Tetragonal K2NiCl4 from first principles

K2NiCl4 was built from K2NiF4 (I4/mmm) by replacing F by Cl.

Our DFT code relaxed the cell in r2SCAN, with our DFT code's soft PAW datasets, plane waves to 500 eV, Gaussian smearing of 0.1 eV. That geometry also served for the hybrid HSE06 (our DFT code) and MS0 (VASP). A copy was also relaxed with PBEsol (VASP).

Computing times, on virtual CPUs of a shared Intel Xeon server
Method | k-points | One run
r2SCAN (our DFT code) | 8×8×8 | 2.2 min on 8 CPUs
r2SCAN (VASP) | 8×8×8 | not given
PBEsol (VASP) | 8×8×8 | not given
MS0 (VASP) | 8×8×8 | not given
r2SCAN (our DFT code, second run) | 8×8×8 | 3.5 min on 4 CPUs
HSE06 (our DFT code) | 8×8×8 | 24 min on 16 CPUs
PBEsol+DMFT (w2dynamics) | 8×8×8 | not given
One run is the wall time to compute the 7-atom cell from scratch, at fixed geometry with those k-points, plus any analysis of its bands, orbitals and charges, which differs between methods. DMFT's k-points and times are for primitive cells, which can have fewer atoms, and one run covers its bands and all the iterations of its loop.

MS0 is the first meta-GGA “made simple”. MS0 typically makes a semiconductor's gap 0.6 eV too narrow. The density of states is a broadened average over interpolated bands, and can be 20% or more from the value at the Fermi level itself. The spins were started parallel, and another order may lie lower. A review of the runs doubts the band gap, spin moment per atom and density of states from MS0 (VASP), as the run may have ended in a false, metastable or unconverged electronic or spin state.

The crystal is tetragonal (I4/mmm). Its primitive cell in POSCAR format:
K2NiCl4
1.0
0 -4.8345 0
-4.8345 0 0
2.4172 -2.4172 -7.6885
Cl K Ni
4 2 1
Direct
0 0.5 0
0.5 0 0
0.1565 0.8435 0.6869
0.8435 0.1565 0.3131
0.3595 0.6405 0.2809
0.6405 0.3595 0.7191
0 0 0

Band gap (eV): r2SCAN gives 1.03, HSE06 gives 2.99, PBEsol gives 0.00, MS0 gives 0.00
Formation energy (eV/atom): r2SCAN gives −1.716
Spin moment per atom (μB): r2SCAN gives 0.29, HSE06 gives 0.29, PBEsol gives 0.07, MS0 gives 0.07
Volume per atom (Å³): r2SCAN gives 25.67
Density of states at E_F (states/eV per atom): PBEsol gives 0.26, MS0 gives 0.12

In r2SCAN the valence edge is mainly Cl p and Ni d; the conduction edge is mainly Ni d. Dynamical mean-field theory (PBEsol+DMFT in w2dynamics; U = 8.9 eV and J = 0.93 eV on Ni d; a static U of 4 eV on Cl p) describes the paramagnet at 600 K. Such results depend on U and J, and a gap is typically 0.6 eV off. The paramagnet is an insulator, whose states are 65% Ni d just below the gap and 90% just above. It has a gap of about 4.6 eV and unscreened d moments of up to 1.9 μB.